Relaxed structures: HfTiGe2Si2

Biaxial strain was applied to HfTiGe2Si2 in the (001) plane. Positive strain is tensile. Indices refer to the conventional cell of the ordered crystal (F222). The atoms and the rest of the lattice relaxed, so that the only stress is the imposed one.

HfTiGe2Si2 (F222), relaxed in PBE (Quantum ESPRESSO):
{"group": "F222", "cell": {"a": 5.044, "b": 8.627, "c": 8.914}, "sites": [["Ge", "8i", 0.25, 0.0894, 0.25], ["Hf", "4b", 0, 0, 0.5], ["Si", "8f", 0, 0.163, 0], ["Ti", "4d", 0.25, 0.25, 0.75]]}

HfTiGe2Si2 (F222), -2.4% biaxial strain in the (001) plane, relaxed in PBE (Quantum ESPRESSO):
{"group": "F222", "cell": {"a": 4.923, "b": 8.42, "c": 8.996}, "sites": [["Ge", "8i", 0.25, 0.0896, 0.25], ["Hf", "4b", 0, 0, 0.5], ["Si", "8f", 0, 0.1615, 0], ["Ti", "4d", 0.25, 0.25, 0.75]]}

HfTiGe2Si2 (F222), -1.2% biaxial strain in the (001) plane, relaxed in PBE (Quantum ESPRESSO):
{"group": "F222", "cell": {"a": 4.984, "b": 8.524, "c": 8.959}, "sites": [["Ge", "8i", 0.25, 0.0896, 0.25], ["Hf", "4b", 0, 0, 0.5], ["Si", "8f", 0, 0.162, 0], ["Ti", "4d", 0.25, 0.25, 0.75]]}

HfTiGe2Si2 (F222), +1.2% biaxial strain in the (001) plane, relaxed in PBE (Quantum ESPRESSO):
{"group": "F222", "cell": {"a": 5.105, "b": 8.731, "c": 8.867}, "sites": [["Ge", "8i", 0.25, 0.089, 0.25], ["Hf", "4b", 0, 0, 0.5], ["Si", "8f", 0, 0.1643, 0], ["Ti", "4d", 0.25, 0.25, 0.75]]}

HfTiGe2Si2 (F222), +2.4% biaxial strain in the (001) plane, relaxed in PBE (Quantum ESPRESSO):
{"group": "F222", "cell": {"a": 5.165, "b": 8.819, "c": 8.834}, "sites": [["Ge", "8h", 0.25, 0.25, 0.5884], ["Hf", "4b", 0, 0, 0.5], ["Si", "8g", 0, 0, 0.1657], ["Ti", "4c", 0.25, 0.25, 0.25]]}

HfTiGe2Si2 (F222), +2.4% biaxial strain in the (001) plane, other dimensions held, relaxed in PBE (Quantum ESPRESSO):
{"group": "F222", "cell": {"a": 5.165, "b": 8.834, "c": 8.914}, "sites": [["Ge", "8i", 0.25, 0.0885, 0.25], ["Hf", "4b", 0, 0, 0.5], ["Si", "8f", 0, 0.165, 0], ["Ti", "4d", 0.25, 0.25, 0.75]]}
